Relaxed structures from a DFT study of Sc on Ga's site in GaAs (F-43m)

They can include metastable forms and reference structures, such as a clean host or a free molecule. Learned potentials proposed many of the starting structures, and made any amorphous part.

A periodic cell (As27Ga26Sc), relaxed in r2SCAN with forces of up to 0.12 eV/Å left:
54
Lattice="-8.502 0 8.502 0 8.502 8.502 -8.502 8.502 0" pbc="T T T"
Ga -5.672 2.848 2.833
Ga -2.865 0.017 2.862
Ga -8.509 5.64 2.871
As -7.088 7.096 4.247
As -4.251 4.263 4.251
As -9.919 9.928 4.251
Ga -5.639 0.017 5.637
Ga -8.505 2.845 5.668
Ga -2.832 2.847 5.667
Ga -11.332 5.672 5.673
Ga -5.669 5.684 5.664
Ga -8.505 8.509 5.667
Ga -5.67 11.34 5.671
As -7.082 4.263 7.08
As -9.917 7.092 7.086
As -4.252 7.095 7.086
As -12.75 9.929 7.082
As -7.086 9.923 7.087
As -9.917 12.763 7.087
Ga -11.337 2.846 8.505
Ga -5.662 2.852 8.495
Ga -14.131 5.64 8.497
Ga -2.875 5.641 8.501
Ga -8.502 5.672 8.501
Ga -11.337 8.509 8.498
Ga -5.668 8.508 8.505
Ga -8.502 11.341 8.501
Sc -8.484 16.874 8.522
As -9.922 4.265 9.923
As -12.754 7.096 9.916
As -7.087 7.091 9.918
As -9.916 9.924 9.917
As -4.254 9.93 9.921
As -12.768 12.74 9.921
As -7.088 12.764 9.916
As -15.545 9.99 9.957
As -10.04 15.486 10.03
Ga -8.504 2.852 11.341
Ga -11.337 5.685 11.337
Ga -5.673 5.673 11.33
Ga -14.157 8.528 11.347
Ga -8.499 8.509 11.337
Ga -11.334 11.339 11.333
As -15.584 12.741 12.739
As -9.916 7.096 12.756
As -12.748 9.932 12.758
As -7.085 9.93 12.753
As -9.922 12.738 12.771
As -12.752 15.586 12.753
Ga -8.5 5.641 14.131
Ga -11.34 8.527 14.167
As -15.471 15.487 15.47
As -9.943 9.97 15.567
As -12.734 12.737 15.587

A periodic cell (As27Ga26Sc, charge -2), relaxed in r2SCAN with forces of up to 0.23 eV/Å left:
54
Lattice="-8.502 0 8.502 0 8.502 8.502 -8.502 8.502 0" pbc="T T T"
As -4.274 4.275 4.23
As -7.095 7.131 4.196
As -9.931 9.932 4.238
Ga -8.507 2.911 5.649
Ga -5.707 5.704 5.64
Ga -2.843 2.859 5.661
Ga -8.502 8.508 5.656
Ga -2.065 7.717 6.432
As -7.076 4.264 7.08
As -4.318 7.034 7.125
As -9.932 7.085 7.073
As -12.766 9.932 7.077
As -7.078 9.941 7.062
As -9.934 12.794 7.072
Ga -11.357 2.908 8.499
Ga -8.508 5.672 8.498
Ga -11.348 8.507 8.505
Ga -5.687 8.507 8.493
Ga -14.214 11.313 8.531
Ga -8.529 11.348 8.476
Ga -11.45 14.104 8.569
As -9.925 4.262 9.93
As -12.807 7.132 9.915
As -7.079 7.083 9.923
As -15.632 9.872 9.875
As -9.942 9.941 9.928
As -4.272 9.949 9.911
As -7.129 12.817 9.877
As -10.051 15.578 9.921
As -12.774 12.646 9.974
Ga -11.363 5.702 11.3
Ga -8.508 8.506 11.316
Ga -2.876 8.506 11.347
Ga -16.975 11.313 11.295
Ga -5.71 11.383 11.298
Ga -14.18 14.112 11.327
Ga -8.564 14.24 11.299
Ga -14.129 8.666 11.381
Ga -11.416 11.227 11.456
As -9.87 7.028 12.683
As -7.095 9.948 12.737
As -15.531 12.644 12.735
As -9.923 12.775 12.694
As -12.769 15.577 12.739
As -12.575 9.686 12.932
Ga -5.658 8.506 14.132
Ga -14.049 11.226 14.092
Ga -16.934 14.101 14.061
Ga -11.348 14.142 14.16
As -10.28 10.232 15.225
As -15.582 15.574 15.462
As -12.812 12.775 15.587
Sc -8.783 8.627 16.72
Ga -14.204 14.237 16.949

A periodic cell (As27Ga26Sc, charge -4, net moment 2 μB), relaxed in r2SCAN:
54
Lattice="-8.502 0 8.502 0 8.502 8.502 -8.502 8.502 0" pbc="T T T"
Ga -2.662 2.64 0.1
As -4.293 4.286 4.21
As -7.125 7.134 4.162
As -9.937 9.945 4.23
Ga -5.733 5.719 5.63
Ga -8.51 8.51 5.647
Ga -2.848 2.881 5.656
Ga -8.402 2.641 5.833
Ga -2.111 7.757 6.39
As -7.068 4.281 7.085
As -4.337 7.026 7.119
As -9.928 7.074 7.077
As -12.775 9.944 7.07
As -7.081 9.935 7.071
As -9.937 12.821 7.071
Ga -8.486 5.684 8.516
Ga -11.357 8.509 8.497
Ga -5.69 8.494 8.51
Ga -8.528 11.363 8.478
Ga -14.193 11.353 8.559
Ga -11.398 14.175 8.594
As -15.702 9.932 9.807
As -9.944 15.69 9.837
As -9.915 4.283 9.935
As -12.841 7.134 9.885
As -7.054 7.059 9.948
As -9.934 9.934 9.927
As -7.132 12.833 9.874
As -4.289 9.899 9.958
As -12.718 12.679 9.992
Ga -11.371 5.718 11.274
Ga -8.493 8.491 11.314
Ga -14.225 8.688 11.286
Ga -16.948 11.355 11.317
Ga -5.726 11.357 11.279
Ga -8.635 14.223 11.287
Ga -11.351 16.945 11.347
Ga -14.137 14.109 11.372
Ga -11.372 11.244 11.483
As -9.878 7.021 12.669
As -7.044 9.895 12.717
As -12.671 9.689 12.836
As -15.512 12.676 12.793
As -9.802 12.668 12.79
As -12.702 15.515 12.804
Ga -14.021 11.242 14.139
Ga -16.91 14.172 14.114
Ga -11.297 14.02 14.21
Ga -14.159 16.941 14.16
As -10.599 10.292 14.9
As -15.671 15.691 15.57
As -12.714 12.669 15.709
Sc -8.983 9.004 16.529
Ga -14.219 14.223 16.877

A periodic cell (As27Ga26Sc, charge -3, net moment 1 μB), relaxed in r2SCAN:
54
Lattice="-8.502 0 8.502 0 8.502 8.502 -8.502 8.502 0" pbc="T T T"
Ga -2.835 2.826 0.024
As -4.278 4.271 4.225
As -7.107 7.126 4.181
As -9.929 9.935 4.233
Ga -5.713 5.704 5.634
Ga -8.479 2.835 5.661
Ga -2.841 2.861 5.662
Ga -8.501 8.508 5.651
Ga -2.074 7.729 6.416
As -7.078 4.258 7.073
As -4.322 7.026 7.125
As -9.932 7.082 7.074
As -12.77 9.936 7.078
As -7.075 9.935 7.068
As -9.931 12.799 7.075
Ga -8.506 5.665 8.499
Ga -11.353 8.507 8.508
Ga -5.682 8.497 8.502
Ga -14.2 11.335 8.545
Ga -8.522 11.351 8.484
Ga -11.414 14.134 8.581
As -9.97 15.634 9.848
As -9.931 4.255 9.926
As -12.822 7.125 9.902
As -7.073 7.072 9.93
As -15.645 9.902 9.862
As -9.938 9.936 9.933
As -4.265 9.918 9.938
As -7.117 12.804 9.892
As -12.748 12.667 9.983
Ga -11.369 5.701 11.292
Ga -8.5 8.498 11.323
Ga -16.962 11.334 11.307
Ga -5.702 11.342 11.305
Ga -14.16 14.116 11.349
Ga -8.588 14.235 11.269
Ga -11.34 16.954 11.338
Ga -14.157 8.665 11.352
Ga -11.402 11.234 11.466
As -9.868 7.016 12.677
As -7.067 9.917 12.745
As -9.888 12.759 12.709
As -15.52 12.662 12.762
As -12.745 15.561 12.768
As -12.604 9.685 12.903
Ga -14.039 11.231 14.109
Ga -16.92 14.128 14.098
Ga -11.332 14.095 14.178
Ga -14.171 16.954 14.174
As -10.416 10.286 15.082
As -15.66 15.632 15.546
As -12.795 12.754 15.626
Sc -8.874 8.841 16.632
Ga -14.237 14.231 16.924

A periodic cell (As27Ga26Sc, charge -1, net moment 1 μB), relaxed in r2SCAN:
54
Lattice="-8.502 0 8.502 0 8.502 8.502 -8.502 8.502 0" pbc="T T T"
Ga -5.668 2.828 2.838
As -4.253 4.262 4.247
As -7.095 7.095 4.231
As -9.931 9.927 4.236
Ga -2.84 2.836 5.662
Ga -5.675 5.69 5.658
Ga -8.508 8.514 5.653
Ga -8.493 14.151 5.663
As -7.085 4.265 7.077
As -9.921 7.099 7.08
As -4.247 7.087 7.087
As -12.764 9.926 7.073
As -7.085 9.922 7.083
As -9.923 12.752 7.083
Ga -5.654 2.86 8.498
Ga -8.505 5.679 8.5
Ga -11.347 8.513 8.495
Ga -5.659 8.508 8.507
Sc -0.008 8.499 8.492
Ga -8.5 11.34 8.505
Ga -11.351 14.143 8.512
Ga -5.654 14.137 8.482
As -9.928 4.265 9.919
As -12.768 7.094 9.907
As -7.083 7.092 9.921
As -9.92 9.921 9.921
As -4.244 9.926 9.928
As -12.766 12.757 9.919
As -7.08 12.757 9.922
As -15.529 10.029 9.98
As -9.972 15.503 9.96
Ga -11.341 5.692 11.332
Ga -14.169 8.532 11.333
Ga -8.498 8.506 11.347
Ga -11.336 11.346 11.337
Ga -8.519 14.144 11.339
Ga -14.167 14.176 11.344
Ga -11.335 16.971 11.33
Ga -8.505 2.864 11.354
As -12.76 9.929 12.747
As -9.918 7.091 12.764
As -7.077 9.921 12.764
As -15.591 12.761 12.75
As -9.921 12.762 12.762
As -12.755 15.612 12.75
Ga -8.507 11.356 14.147
Ga -11.355 8.529 14.156
Ga -14.168 11.347 14.171
Ga -11.34 14.18 14.161
Ga -14.172 16.969 14.173
As -9.994 10.023 15.505
As -15.537 15.503 15.544
As -12.733 12.758 15.581
Ga -11.354 11.352 16.999

A periodic cell (As64Ga63Sc), relaxed in r2SCAN:
128
Lattice="-11.336 0 11.336 0 11.336 11.336 -11.336 11.336 0" pbc="T T T"
Ga -5.661 5.659 0.009
Ga -2.833 5.665 2.834
Ga -5.669 8.501 2.833
Ga -8.475 11.336 2.861
Ga -11.332 14.19 2.859
As -7.085 7.083 4.25
As -9.922 9.914 4.25
As -4.251 4.249 4.251
As -12.756 12.748 4.25
Ga -5.668 0.004 5.668
Ga -11.327 5.659 5.675
Ga -5.668 5.667 5.668
Ga -0.008 5.66 5.662
Ga -8.503 8.501 5.667
Ga -2.833 8.501 5.669
Ga -11.338 11.332 5.667
Ga -5.666 11.324 5.67
Ga -14.17 14.167 5.668
Ga -8.5 14.165 5.671
As -7.084 4.249 7.085
As -9.916 7.085 7.087
As -4.25 7.083 7.086
As -12.754 9.915 7.084
As -7.088 9.915 7.087
As -9.92 12.749 7.084
As -15.584 12.752 7.087
As -12.754 15.581 7.087
Ga -14.169 5.665 8.503
Ga -8.502 5.665 8.502
Ga -11.336 8.5 8.502
Ga -5.667 8.501 8.503
Ga -14.169 11.333 8.502
Ga -8.502 11.334 8.503
Ga -2.858 11.334 8.479
Ga -17.004 14.167 8.502
Ga -11.335 14.166 8.503
Ga -5.67 14.165 8.502
Ga -14.169 17.001 8.502
Ga -8.501 16.997 8.503
As -9.918 4.248 9.92
As -12.753 7.082 9.918
As -7.087 7.085 9.916
As -15.587 9.915 9.917
As -9.919 9.916 9.918
As -4.25 9.912 9.923
As -18.421 12.747 9.916
As -12.752 12.75 9.919
As -7.084 12.749 9.921
As -15.585 15.581 9.917
As -9.919 15.585 9.92
As -12.753 18.418 9.918
Ga -11.335 5.666 11.337
Ga -5.674 5.66 11.328
Ga -14.17 8.5 11.335
Ga -8.502 8.5 11.336
Ga -17.004 11.331 11.334
Ga -11.335 11.332 11.336
Ga -5.668 11.331 11.339
Ga -19.812 14.189 11.339
Ga -14.169 14.167 11.336
Ga -8.502 14.167 11.336
Ga -2.857 14.188 11.334
Ga -11.336 17.003 11.336
Ga -14.199 19.802 11.345
Sc -11.333 22.655 11.339
As -18.422 9.914 12.75
As -12.752 4.248 12.753
As -15.584 7.085 12.756
As -9.917 7.083 12.754
As -12.753 9.916 12.753
As -7.084 9.914 12.755
As -15.587 12.749 12.751
As -4.25 12.747 12.757
As -21.179 12.824 12.829
As -9.919 12.75 12.753
As -18.407 15.594 12.756
As -12.752 15.585 12.752
As -7.087 15.582 12.755
As -15.608 18.393 12.754
As -9.918 18.419 12.753
As -12.833 21.17 12.834
Ga -11.335 8.5 14.17
Ga -14.168 11.334 14.169
Ga -8.502 11.333 14.17
Ga -17 14.164 14.171
Ga -11.336 14.166 14.169
Ga -5.668 14.167 14.17
Ga -19.837 17.002 14.17
Ga -14.17 16.997 14.171
Ga -8.503 17.001 14.17
Ga -17.006 19.831 14.17
Ga -11.345 19.802 14.2
Ga -14.199 22.659 14.2
As -12.755 7.085 15.585
As -15.583 9.915 15.584
As -9.916 9.914 15.588
As -18.404 12.749 15.603
As -12.75 12.748 15.588
As -7.087 12.752 15.585
As -21.251 15.595 15.6
As -15.586 15.583 15.587
As -9.917 15.581 15.585
As -18.42 18.416 15.587
As -12.753 18.394 15.609
As -15.606 21.247 15.607
Ga -11.333 11.331 17.005
Ga -14.17 14.165 17.002
Ga -8.502 14.167 17.005
Ga -17.003 16.999 17.005
Ga -19.837 19.831 17.002
Ga -14.17 19.831 17.007
As -12.748 9.913 18.422
As -15.6 12.749 18.408
As -9.915 12.746 18.422
As -18.42 15.583 18.422
As -12.755 15.593 18.41
As -21.253 18.393 18.4
As -15.586 18.416 18.421
As -18.4 21.247 18.402
Ga -11.337 14.188 19.815
Ga -22.662 19.802 19.808
Ga -17.001 19.831 19.838
Ga -19.808 22.658 19.809
As -12.825 12.821 21.182
As -21.174 21.17 21.175
As -15.598 15.593 21.253
As -18.398 18.393 21.255
Ga -19.807 19.802 22.663

A periodic cell (As27Ga26Sc), relaxed in HSE06:
54
Lattice="-8.502 0 8.502 0 8.502 8.502 -8.502 8.502 0" pbc="T T T"
Ga -5.671 2.846 2.833
Ga -2.859 0.017 2.857
Ga -8.508 5.645 2.867
As -7.085 7.097 4.244
As -4.251 4.265 4.25
As -9.918 9.929 4.251
Ga -5.645 0.017 5.643
Ga -8.505 2.838 5.673
Ga -2.833 2.846 5.666
Ga -11.333 5.67 5.671
Ga -5.671 5.682 5.667
Ga -8.504 8.508 5.665
As -7.085 4.261 7.082
As -9.918 7.091 7.084
As -4.248 7.097 7.082
As -12.75 9.929 7.084
As -7.085 9.924 7.085
As -9.916 12.763 7.086
Ga -11.332 2.839 8.502
Ga -5.667 2.846 8.497
Ga -14.135 5.645 8.499
Ga -2.869 5.646 8.499
Ga -8.502 5.673 8.502
Ga -11.337 8.507 8.5
Ga -5.667 8.507 8.503
Ga -8.503 11.34 8.502
Sc -8.484 16.883 8.519
As -9.92 4.26 9.92
As -12.757 7.098 9.921
As -7.084 7.092 9.919
As -9.919 9.924 9.92
As -4.254 9.93 9.92
As -15.556 9.979 9.947
As -12.765 12.741 9.915
As -7.088 12.765 9.916
As -10.023 15.501 10.015
Ga -8.502 2.846 11.337
Ga -11.335 5.682 11.334
Ga -5.671 5.67 11.332
Ga -14.163 8.532 11.342
Ga -8.501 8.507 11.338
Ga -11.336 11.339 11.336
As -15.589 12.742 12.742
As -9.921 7.098 12.758
As -12.748 9.924 12.757
As -7.086 9.93 12.752
As -9.915 12.738 12.77
As -12.753 15.593 12.754
Ga -8.501 5.647 14.136
Ga -11.335 8.531 14.172
Ga -14.169 11.338 14.17
As -15.487 15.5 15.486
As -9.933 9.959 15.577
As -12.736 12.738 15.591

A periodic cell (As27Ga26Sc, charge -2), relaxed in HSE06:
54
Lattice="-8.502 0 8.502 0 8.502 8.502 -8.502 8.502 0" pbc="T T T"
As -4.272 4.273 4.232
As -7.101 7.126 4.192
As -9.935 9.934 4.24
Ga -8.509 2.912 5.645
Ga -5.707 5.701 5.636
Ga -2.84 2.864 5.664
Ga -8.505 8.506 5.653
Ga -2.066 7.721 6.432
As -7.081 4.271 7.077
As -4.321 7.034 7.126
As -9.933 7.094 7.074
As -12.765 9.933 7.072
As -7.096 9.94 7.072
As -9.938 12.811 7.067
Ga -5.716 2.81 8.523
Ga -11.36 2.91 8.496
Ga -8.513 5.678 8.493
Ga -11.352 8.506 8.503
Ga -5.687 8.514 8.494
Ga -8.531 11.367 8.474
Ga -11.45 14.1 8.571
As -9.928 4.269 9.924
As -12.811 7.125 9.908
As -7.089 7.093 9.913
As -15.628 9.868 9.879
As -9.932 9.94 9.91
As -4.265 9.948 9.911
As -7.12 12.812 9.887
As -10.049 15.582 9.913
As -12.785 12.64 9.984
Ga -8.483 2.81 11.291
Ga -11.368 5.699 11.3
Ga -8.508 8.513 11.316
Ga -2.874 8.505 11.347
Ga -5.704 11.374 11.303
Ga -14.187 14.127 11.322
Ga -8.568 14.233 11.293
Ga -14.121 8.664 11.389
Ga -11.407 11.216 11.451
As -9.871 7.03 12.681
As -7.094 9.946 12.743
As -15.521 12.637 12.724
As -9.928 12.776 12.696
As -12.766 15.574 12.741
As -12.555 9.677 12.952
Ga -5.658 8.504 14.134
Ga -14.054 11.215 14.101
Ga -16.932 14.099 14.059
Ga -11.342 14.147 14.166
As -10.25 10.217 15.255
As -15.591 15.579 15.464
As -12.81 12.777 15.581
Sc -8.774 8.621 16.73
Ga -14.212 14.231 16.944

A periodic cell (As27Ga26Sc, charge -4, net moment 2 μB), relaxed in HSE06:
54
Lattice="-8.502 0 8.502 0 8.502 8.502 -8.502 8.502 0" pbc="T T T"
Ga -2.664 2.635 0.109
As -4.287 4.282 4.215
As -7.13 7.127 4.158
As -9.941 9.946 4.227
Ga -5.729 5.716 5.624
Ga -8.512 8.512 5.642
Ga -2.846 2.878 5.659
Ga -8.392 2.638 5.832
Ga -2.115 7.763 6.386
As -7.067 4.283 7.084
As -4.337 7.022 7.122
As -9.929 7.083 7.076
As -12.776 9.944 7.067
As -7.093 9.934 7.078
As -9.942 12.831 7.066
Ga -8.495 5.684 8.509
Ga -11.361 8.51 8.496
Ga -5.688 8.498 8.508
Ga -8.53 11.377 8.475
Ga -14.19 11.353 8.557
Ga -11.393 14.176 8.599
As -15.707 9.93 9.8
As -9.929 15.702 9.822
As -9.918 4.284 9.937
As -12.846 7.128 9.878
As -7.066 7.069 9.937
As -9.926 9.934 9.914
As -7.125 12.83 9.883
As -4.284 9.892 9.967
As -12.721 12.678 10.002
Ga -11.379 5.716 11.276
Ga -8.496 8.495 11.317
Ga -14.228 8.684 11.283
Ga -16.95 11.354 11.318
Ga -5.719 11.356 11.287
Ga -8.641 14.22 11.281
Ga -11.344 16.935 11.346
Ga -14.143 14.123 11.366
Ga -11.364 11.237 11.485
As -9.876 7.016 12.668
As -7.035 9.888 12.722
As -12.666 9.679 12.842
As -15.502 12.676 12.789
As -9.799 12.667 12.795
As -12.7 15.509 12.808
Ga -14.021 11.237 14.146
Ga -16.906 14.174 14.12
Ga -11.293 14.019 14.214
Ga -14.161 16.932 14.167
As -10.598 10.304 14.9
As -15.685 15.702 15.585
As -12.708 12.667 15.712
Sc -8.989 9.017 16.522
Ga -14.225 14.218 16.87

A periodic cell (As27Ga26Sc, charge -3, net moment 1 μB), relaxed in HSE06:
54
Lattice="-8.502 0 8.502 0 8.502 8.502 -8.502 8.502 0" pbc="T T T"
Ga -2.838 2.834 0.029
As -4.276 4.268 4.228
As -7.117 7.116 4.178
As -9.938 9.932 4.234
Ga -5.712 5.702 5.631
Ga -8.503 8.508 5.649
Ga -8.474 2.841 5.659
Ga -2.838 2.863 5.665
Ga -2.079 7.734 6.412
As -7.077 4.263 7.074
As -4.324 7.024 7.13
As -9.932 7.089 7.074
As -12.77 9.93 7.069
As -7.092 9.934 7.08
As -9.935 12.815 7.069
Ga -8.512 5.667 8.493
Ga -11.356 8.506 8.505
Ga -5.683 8.501 8.504
Ga -14.196 11.331 8.537
Ga -8.526 11.372 8.481
Ga -11.408 14.134 8.587
As -9.95 15.639 9.831
As -9.93 4.261 9.928
As -12.826 7.116 9.893
As -7.082 7.076 9.921
As -15.643 9.9 9.863
As -9.925 9.934 9.916
As -4.257 9.914 9.941
As -7.108 12.801 9.899
As -12.757 12.664 9.993
Ga -11.374 5.699 11.292
Ga -8.498 8.501 11.323
Ga -16.969 11.331 11.311
Ga -5.698 11.337 11.309
Ga -14.165 14.131 11.345
Ga -8.594 14.226 11.262
Ga -11.33 16.943 11.329
Ga -14.156 8.658 11.355
Ga -11.393 11.225 11.461
As -9.866 7.014 12.674
As -9.892 12.758 12.716
As -7.063 9.912 12.752
As -15.511 12.66 12.754
As -12.743 15.567 12.768
As -12.592 9.677 12.914
Ga -14.044 11.222 14.117
Ga -16.914 14.131 14.101
Ga -11.331 14.103 14.18
Ga -14.181 16.941 14.184
As -10.408 10.289 15.091
As -12.788 12.753 15.621
As -15.678 15.637 15.567
Sc -8.876 8.853 16.63
Ga -14.242 14.224 16.917

A periodic cell (As27Ga26Sc, charge -1, net moment 1 μB), relaxed in HSE06:
54
Lattice="-8.502 0 8.502 0 8.502 8.502 -8.502 8.502 0" pbc="T T T"
As -4.255 4.265 4.249
As -7.097 7.093 4.231
As -9.93 9.922 4.232
Ga -2.839 2.83 5.66
Ga -5.675 5.694 5.664
Ga -8.507 8.514 5.654
Ga -8.491 14.156 5.671
As -7.084 4.262 7.075
As -9.922 7.097 7.079
As -4.24 7.09 7.088
As -12.768 9.925 7.073
As -7.082 9.924 7.082
As -9.926 12.753 7.081
Sc -8.503 0.028 8.5
Ga -5.658 2.854 8.503
Ga -8.504 5.675 8.497
Ga -11.348 8.514 8.495
Ga -5.66 8.508 8.505
Ga -8.504 11.341 8.501
Ga -5.668 14.147 8.481
Ga -11.341 14.151 8.517
As -9.926 4.265 9.919
As -12.768 7.093 9.907
As -7.087 7.093 9.922
As -9.922 9.924 9.922
As -4.238 9.92 9.925
As -12.764 12.758 9.915
As -7.082 12.75 9.921
As -9.953 15.518 9.939
As -15.525 10.027 9.989
Ga -11.34 5.691 11.331
Ga -5.665 5.675 11.341
Ga -14.17 8.529 11.333
Ga -8.501 8.51 11.349
Ga -11.341 11.348 11.338
Ga -5.665 11.326 11.338
Ga -8.521 14.154 11.326
Ga -11.327 16.956 11.322
Ga -8.502 2.86 11.351
As -12.76 9.922 12.746
As -15.593 12.765 12.749
As -9.916 7.089 12.765
As -7.077 9.92 12.769
As -9.914 12.762 12.755
As -12.753 15.611 12.753
Ga -11.351 8.529 14.156
Ga -14.168 11.348 14.165
Ga -8.513 11.351 14.152
Ga -11.34 14.173 14.162
Ga -14.181 16.956 14.182
As -9.994 10.014 15.508
As -12.742 12.758 15.588
As -15.558 15.515 15.561
Ga -11.349 11.349 16.995

A periodic cell (As27Ga26Sc), relaxed in DD-RSH-CAM:
54
Lattice="-8.502 0 8.502 0 8.502 8.502 -8.502 8.502 0" pbc="T T T"
Ga -5.671 2.847 2.832
Ga -2.858 0.019 2.856
Ga -8.508 5.646 2.867
As -7.085 7.098 4.243
As -4.251 4.265 4.25
As -9.918 9.929 4.251
Ga -5.647 0.019 5.644
Ga -8.505 2.836 5.676
Ga -2.833 2.846 5.667
Ga -11.334 5.669 5.671
Ga -5.671 5.683 5.666
Ga -8.503 8.508 5.666
As -7.085 4.262 7.082
As -9.918 7.091 7.084
As -4.247 7.098 7.081
As -12.75 9.929 7.084
As -7.085 9.924 7.085
As -9.915 12.764 7.087
Ga -11.33 2.836 8.503
Ga -5.669 2.844 8.496
Ga -14.136 5.646 8.5
Ga -2.868 5.647 8.498
Ga -8.502 5.673 8.502
Ga -11.337 8.507 8.5
Ga -5.667 8.507 8.503
Ga -8.503 11.34 8.502
Sc -8.484 16.881 8.52
As -9.921 4.261 9.921
As -12.758 7.099 9.921
As -7.084 7.091 9.919
As -9.919 9.924 9.92
As -4.255 9.931 9.919
As -15.562 9.972 9.94
As -12.766 12.741 9.914
As -7.089 12.766 9.916
As -10.019 15.505 10.011
Ga -8.503 2.844 11.334
Ga -11.335 5.683 11.335
Ga -5.671 5.67 11.333
Ga -14.165 8.532 11.341
Ga -8.501 8.507 11.337
Ga -11.336 11.339 11.336
As -15.59 12.741 12.741
As -9.922 7.099 12.759
As -12.748 9.923 12.757
As -7.087 9.93 12.751
As -9.914 12.738 12.771
As -12.753 15.594 12.754
Ga -8.502 5.648 14.136
Ga -11.333 8.532 14.174
Ga -14.169 11.338 14.17
As -15.491 15.505 15.491
As -9.926 9.951 15.584
As -12.735 12.737 15.592

A periodic cell (As27Ga26Sc, charge -2), relaxed in DD-RSH-CAM:
54
Lattice="-8.502 0 8.502 0 8.502 8.502 -8.502 8.502 0" pbc="T T T"
As -4.272 4.272 4.232
As -7.1 7.131 4.186
As -9.933 9.936 4.241
Ga -8.509 2.908 5.646
Ga -5.71 5.702 5.631
Ga -2.838 2.866 5.667
Ga -8.503 8.507 5.653
Ga -2.069 7.713 6.428
As -7.08 4.27 7.077
As -4.328 7.04 7.122
As -9.934 7.093 7.073
As -12.764 9.935 7.074
As -7.096 9.947 7.068
As -9.938 12.82 7.067
Ga -5.718 2.808 8.525
Ga -11.36 2.906 8.496
Ga -8.513 5.678 8.493
Ga -11.351 8.507 8.505
Ga -5.691 8.519 8.493
Ga -8.534 11.369 8.471
Ga -11.455 14.104 8.57
As -9.928 4.268 9.925
As -12.817 7.13 9.91
As -7.088 7.095 9.914
As -15.632 9.857 9.876
As -9.936 9.947 9.911
As -4.264 9.947 9.913
As -7.122 12.813 9.885
As -10.044 15.593 9.901
As -12.782 12.634 9.989
Ga -8.48 2.808 11.289
Ga -11.373 5.7 11.297
Ga -8.508 8.519 11.312
Ga -2.87 8.505 11.348
Ga -5.706 11.375 11.302
Ga -14.187 14.125 11.322
Ga -8.569 14.239 11.287
Ga -14.115 8.67 11.396
Ga -11.413 11.204 11.466
As -9.874 7.037 12.673
As -7.092 9.945 12.745
As -15.515 12.63 12.728
As -9.926 12.774 12.691
As -12.765 15.572 12.742
As -12.532 9.644 12.974
Ga -5.657 8.504 14.137
Ga -14.039 11.203 14.095
Ga -16.933 14.102 14.054
Ga -11.341 14.141 14.166
As -10.255 10.207 15.249
As -15.603 15.59 15.469
As -12.815 12.775 15.584
Sc -8.767 8.633 16.736
Ga -14.217 14.237 16.944

A periodic cell (As27Ga26Sc, charge -4, net moment 2 μB), relaxed in DD-RSH-CAM:
54
Lattice="-8.502 0 8.502 0 8.502 8.502 -8.502 8.502 0" pbc="T T T"
Ga -2.663 2.632 0.113
As -4.287 4.281 4.215
As -7.131 7.13 4.15
As -9.943 9.947 4.226
Ga -5.734 5.717 5.617
Ga -8.512 8.512 5.641
Ga -2.845 2.88 5.66
Ga -8.388 2.636 5.833
Ga -2.121 7.755 6.379
As -7.066 4.285 7.085
As -4.344 7.024 7.12
As -9.932 7.084 7.072
As -12.777 9.945 7.066
As -7.094 9.94 7.074
As -9.943 12.841 7.065
Ga -8.496 5.688 8.508
Ga -11.362 8.511 8.496
Ga -5.691 8.503 8.508
Ga -8.533 11.381 8.473
Ga -14.192 11.349 8.558
Ga -11.394 14.181 8.602
As -15.716 9.919 9.792
As -9.914 15.714 9.805
As -9.917 4.286 9.938
As -12.854 7.132 9.877
As -7.064 7.069 9.939
As -9.93 9.94 9.914
As -7.128 12.837 9.88
As -4.284 9.891 9.971
As -12.716 12.671 10.008
Ga -11.386 5.717 11.271
Ga -8.496 8.501 11.314
Ga -14.227 8.689 11.284
Ga -16.949 11.351 11.317
Ga -5.722 11.36 11.284
Ga -8.645 14.224 11.277
Ga -11.338 16.93 11.343
Ga -14.141 14.122 11.368
Ga -11.365 11.227 11.499
As -9.878 7.017 12.661
As -7.032 9.887 12.722
As -15.497 12.67 12.794
As -9.791 12.663 12.796
As -12.696 15.507 12.812
As -12.651 9.651 12.857
Ga -14.006 11.227 14.145
Ga -16.903 14.178 14.119
Ga -11.291 14.011 14.216
Ga -14.164 16.928 14.173
As -10.601 10.3 14.898
As -15.702 15.715 15.6
As -12.707 12.663 15.72
Sc -8.984 9.023 16.526
Ga -14.229 14.222 16.867

A periodic cell (As27Ga26Sc, charge -3, net moment 1 μB), relaxed in DD-RSH-CAM:
54
Lattice="-8.502 0 8.502 0 8.502 8.502 -8.502 8.502 0" pbc="T T T"
Ga -2.838 2.831 0.032
As -4.276 4.267 4.229
As -7.116 7.12 4.172
As -9.937 9.934 4.233
Ga -5.715 5.703 5.625
Ga -8.503 8.509 5.649
Ga -8.471 2.838 5.659
Ga -2.837 2.864 5.666
Ga -2.083 7.729 6.407
As -7.075 4.264 7.074
As -4.33 7.028 7.126
As -9.933 7.089 7.072
As -12.77 9.932 7.069
As -7.09 9.94 7.076
As -9.936 12.823 7.068
Ga -8.512 5.667 8.493
Ga -11.356 8.508 8.505
Ga -5.685 8.506 8.504
Ga -14.199 11.329 8.539
Ga -8.528 11.374 8.479
Ga -11.412 14.136 8.587
As -9.941 15.65 9.817
As -9.929 4.262 9.93
As -12.832 7.121 9.893
As -7.082 7.078 9.921
As -15.65 9.889 9.856
As -9.929 9.941 9.918
As -4.255 9.913 9.945
As -7.109 12.803 9.898
As -12.753 12.659 9.999
Ga -11.38 5.699 11.289
Ga -8.499 8.507 11.32
Ga -16.967 11.329 11.308
Ga -5.7 11.338 11.308
Ga -14.165 14.13 11.345
Ga -8.594 14.231 11.257
Ga -11.326 16.941 11.328
Ga -14.152 8.662 11.359
Ga -11.398 11.214 11.476
As -9.869 7.018 12.668
As -9.889 12.757 12.712
As -7.06 9.911 12.754
As -15.505 12.654 12.758
As -12.74 15.565 12.771
As -12.574 9.645 12.932
Ga -14.029 11.211 14.112
Ga -16.914 14.133 14.098
Ga -11.33 14.096 14.181
Ga -14.182 16.939 14.188
As -10.411 10.282 15.088
As -12.792 12.752 15.624
As -15.692 15.648 15.576
Sc -8.872 8.866 16.634
Ga -14.247 14.229 16.917
